Relaxed structures from a DFT study of B on O's site in Sc2O3 (Ia-3)

They can include metastable forms and reference structures, such as a clean host or a free molecule. Learned potentials proposed many of the starting structures, and made any amorphous part.

A periodic cell (BO95Sc64, charge -3), relaxed in r2SCAN:
160
Lattice="-9.8336 -9.8336 0 -9.8336 0 -9.8336 0 -9.8336 -9.8336" pbc="T T T"
O -11.204 -11.123 -18.774
O -13.826 -13.348 -18.37
O -16.044 -15.693 -18.285
Sc -12.653 -14.743 -17.202
Sc -11.952 -9.853 -17.231
Sc -14.756 -12.278 -16.854
Sc -9.799 -7.406 -16.828
O -8.516 -8.923 -16.334
O -16.021 -13.794 -16.154
O -15.586 -18.359 -16.104
O -10.831 -11.283 -16.087
O -13.488 -10.764 -16.143
O -13.804 -16.147 -16.039
O -18.163 -15.977 -15.835
O -11.329 -8.572 -15.802
O -13.348 -13.456 -15.699
Sc -17.214 -12.662 -14.753
Sc -12.278 -11.935 -14.759
Sc -9.802 -9.766 -14.766
Sc -7.348 -7.684 -14.826
Sc -12.285 -16.853 -14.747
Sc -14.735 -14.742 -14.746
Sc -9.829 -14.741 -14.743
Sc -14.747 -9.84 -14.738
Sc -9.725 -5.115 -14.641
O -13.313 -18.387 -13.818
O -16.043 -16.022 -13.834
O -11.226 -13.477 -13.82
O -8.45 -11.155 -13.816
O -13.369 -8.554 -13.792
B -9.003 -8.165 -13.592
O -10.749 -16.151 -13.462
O -15.686 -13.366 -13.46
O -13.833 -11.233 -13.461
O -13.422 -15.686 -13.362
O -11.16 -10.825 -13.356
O -6.113 -8.92 -13.367
O -18.353 -13.818 -13.335
O -8.547 -13.828 -13.349
O -10.934 -6.197 -13.33
Sc -14.741 -17.228 -12.665
Sc -9.829 -12.254 -12.649
Sc -7.789 -9.69 -12.378
Sc -16.871 -14.846 -12.311
Sc -11.921 -14.749 -12.295
Sc -12.611 -9.833 -12.293
Sc -2.801 -9.84 -12.293
Sc -11.983 -4.866 -12.263
Sc -9.828 -17.217 -11.94
Sc -14.748 -12.317 -11.944
Sc -4.948 -12.259 -11.932
Sc -9.859 -7.33 -11.842
O -11.107 -18.737 -11.24
O -8.544 -15.697 -11.24
O -13.452 -13.834 -11.221
O -16.032 -10.792 -11.238
O -6.207 -10.758 -11.217
O -10.777 -13.357 -11.118
O -18.71 -11.24 -11.134
O -8.93 -11.204 -11.116
O -11.188 -8.913 -11.129
O -13.836 -8.441 -11.113
O -3.956 -8.44 -11.128
O -5.847 -6.351 -11.112
O -8.537 -5.765 -11.106
O -10.786 -3.487 -11.102
O -11.225 -16.047 -10.78
O -16.127 -13.494 -10.772
O -6.343 -13.451 -10.767
O -13.347 -11.143 -10.773
O -3.527 -11.106 -10.763
O -8.477 -8.518 -10.653
O -11.311 -6.13 -10.668
Sc -7.402 -11.895 -9.865
Sc -4.941 -9.818 -9.853
Sc -7.383 -16.86 -9.83
Sc -9.831 -14.754 -9.837
Sc -4.934 -14.737 -9.828
Sc -12.287 -12.659 -9.819
Sc -17.199 -11.976 -9.843
Sc -14.738 -9.851 -9.846
Sc -19.646 -9.839 -9.829
Sc -9.845 -9.828 -9.83
Sc -12.306 -7.722 -9.812
Sc -2.442 -7.741 -9.832
Sc -7.395 -7.011 -9.808
Sc -9.859 -4.903 -9.797
Sc -4.911 -4.938 -9.831
Sc -12.305 -2.794 -9.823
O -8.466 -13.434 -8.929
O -11.242 -11.142 -8.862
O -16.129 -8.552 -8.934
O -6.303 -8.537 -8.871
O -13.389 -6.194 -8.876
O -3.501 -6.221 -8.877
O -8.429 -3.639 -8.872
O -8.908 -16.142 -8.584
O -15.66 -11.268 -8.566
O -0.926 -8.444 -8.578
O -13.796 -13.391 -8.53
O -5.863 -11.217 -8.542
O -3.634 -8.902 -8.456
O -10.786 -8.434 -8.505
O -8.907 -6.302 -8.497
O -8.521 -0.978 -8.478
O -11.115 -13.836 -8.426
O -8.55 -10.775 -8.416
O -13.46 -8.911 -8.439
O -6.191 -5.855 -8.418
O -11.14 -3.949 -8.408
Sc -9.827 -12.31 -7.703
Sc -14.751 -7.386 -7.737
Sc -4.895 -7.385 -7.711
Sc -9.83 -2.446 -7.722
Sc -7.716 -14.71 -7.413
Sc -16.822 -9.849 -7.395
Sc -11.939 -9.844 -7.364
Sc -7.023 -9.834 -7.374
Sc -7.723 -4.919 -7.358
Sc -2.775 -4.953 -7.332
Sc -9.836 -7.378 -7.005
Sc -4.904 -2.484 -7.017
O -13.438 -10.814 -6.317
O -8.542 -8.897 -6.302
O -11.121 -5.852 -6.309
O -6.197 -3.996 -6.3
O -8.887 -13.36 -6.189
O -10.757 -11.224 -6.192
O -5.854 -8.437 -6.193
O -3.953 -6.332 -6.182
O -1.25 -5.872 -6.24
O -8.888 -3.527 -6.198
O -6.291 -1.32 -5.858
O -6.323 -11.118 -5.848
O -11.22 -8.55 -5.838
O -8.438 -6.21 -5.833
O -3.512 -3.653 -5.84
Sc -12.262 -11.969 -4.905
Sc -14.74 -9.846 -4.921
Sc -9.831 -9.842 -4.91
Sc -7.376 -7.735 -4.909
Sc -2.385 -7.07 -4.856
Sc -4.907 -4.94 -4.904
Sc -7.381 -2.8 -4.9
O -8.435 -11.13 -3.984
O -6.329 -6.214 -3.975
O -1.358 -3.619 -3.97
O -8.895 -8.451 -3.626
O -5.855 -3.525 -3.621
O -3.949 -1.419 -3.622
O -11.107 -10.77 -3.517
O -6.214 -8.901 -3.518
O -3.684 -5.849 -3.489
Sc -9.826 -12.317 -2.82
Sc -4.92 -7.377 -2.799
Sc -7.724 -9.854 -2.459
Sc -7.024 -4.912 -2.458
O -3.677 -3.937 -1.368
O -5.859 -6.298 -1.285
O -8.426 -8.553 -0.952

A periodic cell (BO95Sc64, charge -1), relaxed in r2SCAN:
160
Lattice="-9.8336 -9.8336 0 -9.8336 0 -9.8336 0 -9.8336 -9.8336" pbc="T T T"
O -11.19 -11.146 -18.794
O -13.804 -13.352 -18.397
O -16.017 -15.675 -18.329
Sc -11.995 -9.892 -17.301
Sc -12.646 -14.744 -17.203
Sc -14.748 -12.287 -16.875
Sc -9.824 -7.382 -16.822
O -16.006 -13.786 -16.162
O -13.495 -10.783 -16.158
O -10.822 -11.238 -16.058
O -8.558 -8.929 -16.111
O -15.683 -18.276 -16.049
O -13.814 -16.137 -16.034
O -18.047 -15.969 -15.941
O -11.432 -8.615 -15.919
O -13.35 -13.459 -15.696
Sc -17.201 -12.646 -14.761
Sc -12.305 -11.935 -14.759
Sc -4.954 -9.809 -14.754
Sc -9.985 -9.702 -14.775
Sc -7.48 -7.59 -14.756
Sc -12.303 -16.848 -14.744
Sc -14.75 -14.736 -14.75
Sc -9.837 -14.73 -14.739
Sc -14.743 -9.834 -14.747
Sc -9.662 -5.09 -14.738
B -9.737 -7.439 -13.93
O -13.393 -18.371 -13.818
O -16.119 -16.006 -13.81
O -11.233 -13.453 -13.817
O -8.48 -11.002 -13.799
O -13.35 -8.562 -13.792
O -10.77 -16.133 -13.468
O -15.681 -13.352 -13.453
O -13.827 -11.224 -13.453
O -13.46 -15.685 -13.352
O -11.162 -10.777 -13.354
O -6.308 -8.851 -13.364
O -10.71 -6.382 -13.352
O -18.347 -13.822 -13.348
O -8.546 -13.756 -13.346
Sc -14.777 -17.202 -12.655
Sc -9.856 -12.249 -12.65
Sc -16.864 -14.767 -12.278
Sc -11.944 -14.735 -12.296
Sc -7.698 -9.866 -12.252
Sc -12.635 -9.828 -12.27
Sc -2.819 -9.834 -12.304
Sc -11.919 -4.924 -12.289
Sc -9.833 -17.206 -11.958
Sc -14.754 -12.291 -11.932
Sc -4.901 -12.303 -11.947
Sc -9.828 -7.367 -11.688
O -11.124 -18.723 -11.262
O -8.546 -15.682 -11.266
O -13.464 -13.814 -11.216
O -16.036 -10.767 -11.217
O -6.208 -10.781 -11.248
O -10.79 -13.334 -11.131
O -18.711 -11.241 -11.133
O -8.903 -11.227 -11.103
O -11.148 -8.93 -11.12
O -13.819 -8.431 -11.103
O -3.991 -8.446 -11.144
O -5.845 -6.315 -11.104
O -8.52 -5.801 -11.109
O -10.751 -3.53 -11.111
O -11.236 -16.032 -10.796
O -16.137 -13.46 -10.754
O -6.297 -13.459 -10.769
O -13.363 -11.124 -10.754
O -3.527 -11.122 -10.77
O -8.417 -8.558 -10.776
O -11.257 -6.176 -10.687
Sc -7.386 -16.853 -9.854
Sc -2.446 -7.724 -9.851
Sc -14.727 -4.929 -9.856
Sc -9.845 -14.758 -9.849
Sc -14.738 -14.744 -9.818
Sc -12.298 -12.647 -9.819
Sc -17.206 -11.937 -9.822
Sc -7.382 -11.942 -9.835
Sc -9.851 -9.868 -9.784
Sc -14.759 -9.832 -9.82
Sc -4.924 -9.822 -9.848
Sc -12.313 -7.738 -9.784
Sc -7.347 -7 -9.79
Sc -9.826 -4.885 -9.777
Sc -12.276 -2.816 -9.849
O -8.479 -13.431 -8.957
O -11.24 -11.129 -8.863
O -16.158 -8.537 -8.897
O -6.313 -8.544 -8.887
O -13.363 -6.204 -8.875
O -3.506 -6.208 -8.889
O -8.424 -3.617 -8.855
O -8.909 -16.142 -8.61
O -5.863 -11.225 -8.558
O -0.927 -8.439 -8.604
O -13.81 -13.362 -8.526
O -15.686 -11.223 -8.529
O -3.651 -8.902 -8.489
O -10.766 -8.445 -8.502
O -8.889 -6.312 -8.501
O -11.124 -13.823 -8.44
O -8.546 -10.783 -8.413
O -13.474 -8.897 -8.413
O -6.19 -5.851 -8.411
O -11.122 -3.955 -8.409
O -8.542 -0.922 -8.445
Sc -9.841 -12.317 -7.698
Sc -14.777 -7.367 -7.715
Sc -4.886 -7.376 -7.71
Sc -9.827 -2.429 -7.709
Sc -7.668 -14.68 -7.475
Sc -7.023 -9.832 -7.366
Sc -16.866 -9.814 -7.35
Sc -11.954 -9.837 -7.339
Sc -7.716 -4.907 -7.338
Sc -2.785 -4.937 -7.341
Sc -9.833 -7.372 -6.991
Sc -4.915 -2.459 -7.008
O -13.47 -10.776 -6.286
O -8.543 -8.894 -6.301
O -11.124 -5.847 -6.3
O -1.247 -5.845 -6.279
O -6.205 -3.967 -6.283
O -8.858 -13.352 -6.214
O -10.779 -11.232 -6.189
O -5.851 -8.435 -6.201
O -3.949 -6.324 -6.197
O -8.889 -3.504 -6.184
O -6.316 -11.113 -5.857
O -11.232 -8.546 -5.824
O -8.439 -6.194 -5.822
O -3.519 -3.635 -5.847
O -6.316 -1.283 -5.844
Sc -12.277 -11.974 -4.894
Sc -9.833 -9.844 -4.906
Sc -7.367 -7.728 -4.908
Sc -2.346 -7.119 -4.904
Sc -4.885 -4.937 -4.912
Sc -7.389 -2.765 -4.899
O -8.438 -11.13 -3.986
O -6.294 -6.204 -3.983
O -1.363 -3.673 -3.973
O -8.895 -8.446 -3.635
O -5.854 -3.516 -3.628
O -3.987 -1.39 -3.626
O -11.122 -10.793 -3.515
O -6.203 -8.894 -3.522
O -3.587 -5.874 -3.52
Sc -9.824 -12.327 -2.825
Sc -4.895 -7.373 -2.815
Sc -7.723 -9.847 -2.463
Sc -7.018 -4.906 -2.469
O -3.606 -3.978 -1.42
O -5.848 -6.3 -1.312
O -8.432 -8.545 -0.966
Sc -9.823 -9.825 -0.018

A periodic cell (BO95Sc64, charge +1), relaxed in r2SCAN:
160
Lattice="-9.8336 -9.8336 0 -9.8336 0 -9.8336 0 -9.8336 -9.8336" pbc="T T T"
O -11.181 -11.152 -18.798
O -13.808 -13.358 -18.38
O -16.022 -15.672 -18.263
Sc -12.036 -9.925 -17.318
Sc -12.629 -14.744 -17.197
Sc -14.767 -12.306 -16.862
Sc -9.953 -7.43 -16.776
O -13.512 -10.813 -16.166
O -16.051 -13.832 -16.129
O -10.814 -11.236 -16.063
O -8.545 -8.892 -16.109
O -15.657 -18.269 -16.041
O -13.797 -16.143 -16.031
O -11.539 -8.645 -15.932
O -13.356 -13.466 -15.69
O -8.784 -6.424 -15.126
Sc -12.303 -11.936 -14.763
Sc -14.742 -9.831 -14.752
Sc -9.983 -9.718 -14.809
Sc -12.273 -16.847 -14.74
Sc -14.722 -14.737 -14.744
Sc -9.824 -14.727 -14.74
Sc -17.19 -12.631 -14.728
Sc -7.26 -7.746 -14.738
B -9.691 -7.271 -14.224
O -13.365 -18.368 -13.812
O -16.115 -16.031 -13.845
O -11.225 -13.436 -13.805
O -8.479 -10.997 -13.811
O -13.346 -8.556 -13.786
O -10.753 -16.121 -13.45
O -15.695 -13.355 -13.457
O -13.82 -11.227 -13.459
O -10.592 -6.324 -13.456
O -18.404 -13.775 -13.361
O -11.144 -10.734 -13.369
O -6.248 -8.884 -13.35
O -13.445 -15.681 -13.346
O -8.542 -13.757 -13.334
Sc -9.85 -12.247 -12.65
Sc -14.726 -17.184 -12.634
Sc -16.874 -14.743 -12.3
Sc -11.926 -14.728 -12.288
Sc -7.676 -9.899 -12.252
Sc -12.649 -9.832 -12.279
Sc -2.805 -9.824 -12.284
Sc -11.948 -4.914 -12.253
Sc -9.819 -17.195 -11.936
Sc -14.75 -12.284 -11.934
Sc -4.893 -12.306 -11.94
Sc -9.806 -7.342 -11.781
O -11.115 -18.709 -11.252
O -8.543 -15.67 -11.172
O -13.455 -13.803 -11.223
O -16.028 -10.759 -11.218
O -6.196 -10.793 -11.241
O -11.108 -8.895 -11.205
O -8.529 -5.819 -11.171
O -10.761 -13.343 -11.104
O -18.707 -11.211 -11.117
O -8.884 -11.231 -11.108
O -13.803 -8.432 -11.101
O -3.985 -8.44 -11.138
O -5.853 -6.296 -11.134
O -10.757 -3.522 -11.106
O -11.22 -16.022 -10.765
O -16.15 -13.456 -10.779
O -6.287 -13.461 -10.756
O -13.356 -11.117 -10.759
O -3.521 -11.125 -10.767
O -8.412 -8.544 -10.842
O -11.227 -6.19 -10.757
Sc -9.822 -19.643 -9.834
Sc -7.375 -16.855 -9.805
Sc -9.861 -14.76 -9.812
Sc -14.747 -14.738 -9.838
Sc -12.301 -12.637 -9.826
Sc -17.198 -11.931 -9.825
Sc -7.357 -11.94 -9.833
Sc -14.75 -9.832 -9.822
Sc -9.832 -9.841 -9.822
Sc -4.922 -9.823 -9.844
Sc -12.29 -7.733 -9.814
Sc -2.452 -7.717 -9.844
Sc -7.344 -6.999 -9.812
Sc -14.732 -4.926 -9.834
Sc -9.814 -4.88 -9.79
Sc -12.276 -2.816 -9.83
O -8.424 -13.454 -8.906
O -11.218 -11.111 -8.891
O -16.134 -8.531 -8.877
O -6.328 -8.545 -8.901
O -13.341 -6.204 -8.888
O -3.521 -6.201 -8.9
O -8.423 -3.615 -8.872
O -5.859 -11.226 -8.552
O -0.943 -8.435 -8.595
O -13.822 -13.349 -8.54
O -15.688 -11.217 -8.53
O -3.666 -8.896 -8.494
O -10.749 -8.436 -8.537
O -8.883 -6.307 -8.53
O -8.868 -16.119 -8.393
O -11.123 -13.795 -8.426
O -8.543 -10.773 -8.439
O -13.445 -8.894 -8.429
O -6.195 -5.845 -8.435
O -11.114 -3.97 -8.418
O -8.538 -0.92 -8.434
Sc -9.85 -12.265 -7.735
Sc -14.719 -7.372 -7.726
Sc -4.904 -7.37 -7.721
Sc -9.821 -2.438 -7.713
Sc -7.699 -14.665 -7.476
Sc -16.865 -9.829 -7.369
Sc -11.928 -9.819 -7.362
Sc -7.022 -9.826 -7.366
Sc -2.837 -4.914 -7.366
Sc -7.71 -4.903 -7.35
Sc -9.817 -7.36 -7.008
Sc -4.92 -2.454 -7.015
O -13.453 -10.758 -6.3
O -8.537 -8.886 -6.303
O -11.108 -5.844 -6.295
O -1.32 -5.804 -6.284
O -6.199 -3.961 -6.284
O -8.868 -13.391 -6.235
O -10.756 -11.239 -6.194
O -5.848 -8.442 -6.208
O -3.986 -6.303 -6.202
O -8.88 -3.5 -6.185
O -6.323 -11.124 -5.856
O -11.216 -8.541 -5.845
O -8.427 -6.189 -5.836
O -3.52 -3.611 -5.844
O -6.305 -1.269 -5.84
Sc -9.934 -14.544 -4.957
Sc -12.309 -11.913 -4.908
Sc -14.729 -9.836 -4.919
Sc -9.816 -9.822 -4.901
Sc -7.356 -7.714 -4.91
Sc -2.412 -7.098 -4.941
Sc -4.896 -4.918 -4.901
Sc -7.381 -2.766 -4.901
O -8.432 -11.108 -3.969
O -6.292 -6.193 -3.956
O -1.446 -3.605 -3.926
O -8.882 -8.424 -3.624
O -5.854 -3.511 -3.613
O -3.984 -1.379 -3.623
O -11.121 -10.761 -3.52
O -6.192 -8.886 -3.524
O -3.567 -5.878 -3.517
Sc -9.827 -12.254 -2.77
Sc -4.897 -7.372 -2.802
Sc -7.708 -9.814 -2.453
Sc -7.025 -4.904 -2.442
O -3.611 -3.991 -1.398
O -5.858 -6.313 -1.273
O -8.423 -8.525 -0.935

A periodic cell (BO95Sc64, charge +3), relaxed in r2SCAN:
160
Lattice="-9.8336 -9.8336 0 -9.8336 0 -9.8336 0 -9.8336 -9.8336" pbc="T T T"
O -11.249 -11.129 -18.707
O -13.829 -13.368 -18.384
O -16.043 -15.689 -18.28
Sc -12.657 -14.749 -17.212
Sc -11.982 -9.833 -17.229
Sc -14.785 -12.293 -16.881
Sc -9.852 -7.358 -16.853
O -15.634 -18.281 -16.075
O -16.046 -13.806 -16.144
O -13.492 -10.781 -16.149
O -13.843 -16.124 -16.049
O -10.817 -11.272 -16.003
O -8.501 -8.857 -16.021
O -18.268 -16.024 -15.7
O -13.36 -13.455 -15.694
O -11.203 -8.59 -15.682
Sc -17.021 -17.45 -14.919
Sc -9.785 -9.933 -14.917
Sc -12.326 -16.865 -14.757
Sc -9.862 -14.758 -14.766
Sc -17.23 -12.632 -14.752
Sc -12.37 -11.984 -14.787
Sc -14.754 -14.724 -14.743
O -13.43 -18.38 -13.811
O -16.139 -15.996 -13.817
O -11.226 -13.386 -13.785
O -8.464 -11.127 -13.811
O -13.395 -8.565 -13.82
O -10.804 -16.128 -13.471
O -15.704 -13.336 -13.456
O -13.827 -11.256 -13.466
O -10.692 -6.347 -13.475
O -13.481 -15.69 -13.353
O -18.393 -13.808 -13.361
O -8.548 -13.838 -13.354
O -6.4 -8.822 -13.41
O -11.086 -10.61 -13.188
Sc -14.775 -17.191 -12.631
Sc -9.779 -12.405 -12.603
B -10.447 -9.513 -12.608
Sc -11.964 -14.756 -12.283
Sc -16.862 -14.714 -12.291
Sc -12.929 -9.868 -12.272
Sc -7.706 -9.914 -12.25
Sc -2.83 -9.835 -12.292
Sc -11.952 -4.91 -12.306
Sc -4.913 -12.318 -11.951
Sc -9.857 -17.211 -11.949
Sc -14.796 -12.325 -11.908
Sc -9.81 -7.227 -11.893
O -11.075 -9.037 -11.457
O -11.148 -18.73 -11.225
O -8.559 -15.694 -11.226
O -13.476 -13.813 -11.217
O -16.059 -10.765 -11.217
O -6.216 -10.792 -11.241
O -8.541 -5.811 -11.216
O -10.775 -13.373 -11.111
O -18.755 -11.231 -11.108
O -8.914 -11.239 -11.104
O -13.817 -8.438 -11.109
O -4.013 -8.444 -11.128
O -5.871 -6.293 -11.125
O -10.789 -3.546 -11.118
O -8.452 -8.523 -10.86
O -11.249 -16.041 -10.777
O -16.166 -13.455 -10.756
O -6.315 -13.474 -10.775
O -3.538 -11.13 -10.778
O -11.216 -6.272 -10.788
O -13.418 -11.135 -10.738
Sc -7.4 -16.867 -9.839
Sc -9.853 -14.776 -9.824
Sc -4.936 -14.748 -9.845
Sc -12.305 -12.653 -9.824
Sc -7.365 -11.98 -9.815
Sc -17.244 -11.938 -9.832
Sc -14.807 -9.847 -9.791
Sc -4.922 -9.836 -9.833
Sc -0.028 -9.826 -9.832
Sc -12.354 -7.705 -9.794
Sc -2.479 -7.724 -9.84
Sc -7.365 -7.017 -9.83
Sc -9.84 -4.894 -9.806
Sc -4.925 -4.92 -9.82
Sc -12.309 -2.81 -9.835
Sc -9.768 -9.866 -9.743
O -8.458 -13.467 -8.9
O -11.221 -11.113 -8.921
O -16.173 -8.552 -8.878
O -6.337 -8.551 -8.909
O -13.349 -6.212 -8.911
O -3.542 -6.209 -8.893
O -8.463 -3.625 -8.885
O -5.876 -11.232 -8.555
O -10.789 -8.44 -8.621
O -8.908 -6.319 -8.555
O -8.904 -16.153 -8.538
O -13.822 -13.359 -8.54
O -15.721 -11.232 -8.53
O -0.96 -8.436 -8.532
O -11.14 -13.816 -8.434
O -8.55 -10.783 -8.433
O -13.48 -8.891 -8.445
O -3.652 -8.9 -8.444
O -6.22 -5.86 -8.438
O -11.138 -3.986 -8.441
O -8.577 -0.923 -8.397
Sc -14.752 -7.358 -7.753
Sc -9.862 -12.315 -7.72
Sc -4.93 -7.373 -7.725
Sc -9.853 -2.48 -7.728
Sc -7.728 -14.733 -7.393
Sc -16.864 -9.863 -7.379
Sc -11.968 -9.846 -7.376
Sc -7.038 -9.821 -7.372
Sc -7.738 -4.928 -7.368
Sc -2.822 -4.93 -7.371
Sc -9.855 -7.371 -7.035
Sc -4.928 -2.481 -7.022
O -13.49 -10.773 -6.307
O -8.574 -8.892 -6.327
O -11.148 -5.853 -6.313
O -1.296 -5.877 -6.305
O -6.215 -3.993 -6.307
O -8.905 -13.353 -6.213
O -10.802 -11.233 -6.216
O -5.883 -8.437 -6.211
O -3.971 -6.338 -6.199
O -8.908 -3.522 -6.2
O -6.336 -11.118 -5.869
O -11.26 -8.546 -5.886
O -8.474 -6.206 -5.856
O -3.535 -3.638 -5.856
O -6.334 -1.296 -5.848
Sc -4.968 -9.826 -4.954
Sc -9.834 -14.729 -4.932
Sc -12.307 -11.949 -4.918
Sc -9.857 -9.838 -4.923
Sc -7.41 -7.727 -4.916
Sc -2.452 -7.059 -4.919
Sc -4.913 -4.931 -4.923
Sc -7.368 -2.836 -4.925
Sc -4.932 -0.036 -4.911
O -8.467 -11.121 -3.977
O -6.315 -6.215 -3.986
O -1.411 -3.645 -3.979
O -8.922 -8.441 -3.636
O -5.861 -3.543 -3.63
O -4.009 -1.396 -3.632
O -11.149 -10.777 -3.53
O -6.222 -8.903 -3.525
O -3.605 -5.883 -3.534
Sc -9.853 -12.288 -2.804
Sc -4.948 -7.359 -2.831
Sc -7.751 -9.833 -2.458
Sc -7.026 -4.943 -2.457
O -3.631 -3.998 -1.403
O -5.862 -6.325 -1.292
O -8.467 -8.548 -0.938

A periodic cell (BO95Sc64, charge -2, atomic moments summing to 0.7 μB), relaxed in r2SCAN:
160
Lattice="-9.8336 -9.8336 0 -9.8336 0 -9.8336 0 -9.8336 -9.8336" pbc="T T T"
O -11.191 -11.142 -18.791
O -13.81 -13.351 -18.39
O -16.025 -15.675 -18.321
Sc -11.984 -9.888 -17.285
Sc -12.649 -14.739 -17.197
Sc -14.749 -12.287 -16.867
Sc -9.827 -7.376 -16.815
O -16.008 -13.787 -16.16
O -13.497 -10.78 -16.156
O -8.567 -8.916 -16.16
O -10.821 -11.245 -16.056
O -15.674 -18.288 -16.05
O -13.815 -16.137 -16.033
O -18.067 -15.974 -15.93
O -11.427 -8.602 -15.917
O -13.351 -13.457 -15.692
Sc -17.203 -12.645 -14.76
Sc -12.291 -11.926 -14.763
Sc -4.955 -9.805 -14.754
Sc -12.306 -16.848 -14.744
Sc -14.761 -14.742 -14.747
Sc -9.837 -14.736 -14.741
Sc -14.74 -9.836 -14.743
Sc -9.956 -9.648 -14.715
Sc -7.528 -7.64 -14.711
Sc -9.656 -5.102 -14.728
B -9.786 -7.402 -13.897
O -13.378 -18.372 -13.817
O -16.113 -16.011 -13.804
O -11.233 -13.46 -13.819
O -8.478 -11.075 -13.795
O -13.364 -8.559 -13.793
O -10.77 -16.139 -13.467
O -15.682 -13.351 -13.454
O -13.827 -11.223 -13.452
O -13.455 -15.681 -13.355
O -6.261 -8.86 -13.35
O -18.349 -13.801 -13.344
O -8.548 -13.792 -13.347
O -11.158 -10.791 -13.336
O -10.75 -6.303 -13.346
Sc -14.778 -17.202 -12.657
Sc -9.852 -12.259 -12.654
Sc -16.872 -14.783 -12.292
Sc -11.945 -14.738 -12.295
Sc -7.721 -9.858 -12.294
Sc -12.629 -9.818 -12.279
Sc -2.819 -9.832 -12.302
Sc -11.93 -4.909 -12.288
Sc -9.835 -17.208 -11.953
Sc -14.755 -12.292 -11.934
Sc -4.91 -12.294 -11.944
Sc -9.842 -7.359 -11.696
O -11.123 -18.725 -11.261
O -8.548 -15.686 -11.26
O -13.467 -13.815 -11.218
O -16.036 -10.767 -11.219
O -6.207 -10.782 -11.249
O -10.792 -13.343 -11.128
O -18.713 -11.237 -11.134
O -8.911 -11.226 -11.103
O -11.155 -8.927 -11.111
O -13.822 -8.429 -11.099
O -3.987 -8.445 -11.142
O -5.849 -6.319 -11.1
O -8.525 -5.793 -11.104
O -10.758 -3.517 -11.102
O -11.236 -16.034 -10.795
O -16.138 -13.462 -10.756
O -6.306 -13.461 -10.767
O -13.364 -11.123 -10.754
O -3.525 -11.119 -10.768
O -8.426 -8.557 -10.776
O -11.272 -6.163 -10.675
Sc -4.93 -9.822 -9.854
Sc -7.389 -16.852 -9.847
Sc -9.845 -14.757 -9.843
Sc -12.3 -12.649 -9.82
Sc -17.207 -11.939 -9.822
Sc -7.385 -11.937 -9.842
Sc -9.85 -9.863 -9.792
Sc -14.76 -9.832 -9.818
Sc -12.314 -7.731 -9.784
Sc -2.446 -7.729 -9.848
Sc -7.359 -7.006 -9.797
Sc -14.736 -4.926 -9.85
Sc -9.833 -4.884 -9.778
Sc -4.91 -4.914 -9.82
Sc -12.281 -2.81 -9.84
O -8.479 -13.43 -8.957
O -11.241 -11.13 -8.864
O -16.16 -8.536 -8.899
O -6.318 -8.547 -8.885
O -13.37 -6.2 -8.869
O -3.508 -6.212 -8.892
O -8.425 -3.62 -8.854
O -8.911 -16.14 -8.609
O -5.864 -11.225 -8.557
O -0.929 -8.438 -8.605
O -13.815 -13.36 -8.527
O -15.686 -11.227 -8.531
O -3.651 -8.905 -8.485
O -10.769 -8.443 -8.499
O -8.894 -6.314 -8.5
O -8.541 -0.93 -8.45
O -11.127 -13.819 -8.439
O -8.546 -10.781 -8.416
O -13.473 -8.895 -8.412
O -6.196 -5.855 -8.415
O -11.127 -3.952 -8.404
Sc -9.838 -12.318 -7.7
Sc -14.786 -7.371 -7.708
Sc -4.885 -7.377 -7.712
Sc -9.83 -2.422 -7.697
Sc -7.678 -14.688 -7.46
Sc -7.023 -9.836 -7.367
Sc -16.871 -9.808 -7.344
Sc -11.951 -9.838 -7.341
Sc -7.72 -4.911 -7.342
Sc -2.79 -4.941 -7.335
Sc -9.835 -7.374 -6.993
Sc -4.92 -2.458 -7.004
O -13.467 -10.777 -6.292
O -8.544 -8.895 -6.302
O -11.125 -5.851 -6.303
O -1.258 -5.828 -6.286
O -6.205 -3.977 -6.288
O -8.856 -13.344 -6.214
O -10.776 -11.229 -6.19
O -5.853 -8.438 -6.203
O -3.961 -6.323 -6.199
O -8.891 -3.517 -6.185
O -6.317 -11.113 -5.856
O -11.231 -8.545 -5.825
O -8.44 -6.203 -5.823
O -3.522 -3.633 -5.844
O -6.318 -1.29 -5.839
Sc -12.278 -11.968 -4.893
Sc -9.835 -9.844 -4.907
Sc -7.366 -7.732 -4.908
Sc -2.324 -7.122 -4.885
Sc -4.884 -4.942 -4.912
Sc -7.395 -2.777 -4.897
O -8.438 -11.123 -3.987
O -6.3 -6.209 -3.981
O -1.375 -3.641 -3.962
O -8.898 -8.443 -3.635
O -5.857 -3.522 -3.625
O -3.983 -1.391 -3.623
O -11.122 -10.777 -3.516
O -6.21 -8.898 -3.522
O -3.608 -5.869 -3.507
Sc -9.829 -12.324 -2.826
Sc -4.897 -7.375 -2.814
Sc -7.725 -9.846 -2.46
Sc -7.018 -4.912 -2.466
O -3.619 -3.969 -1.406
O -5.851 -6.301 -1.307
O -8.432 -8.544 -0.964
Sc -9.824 -9.824 -0.01
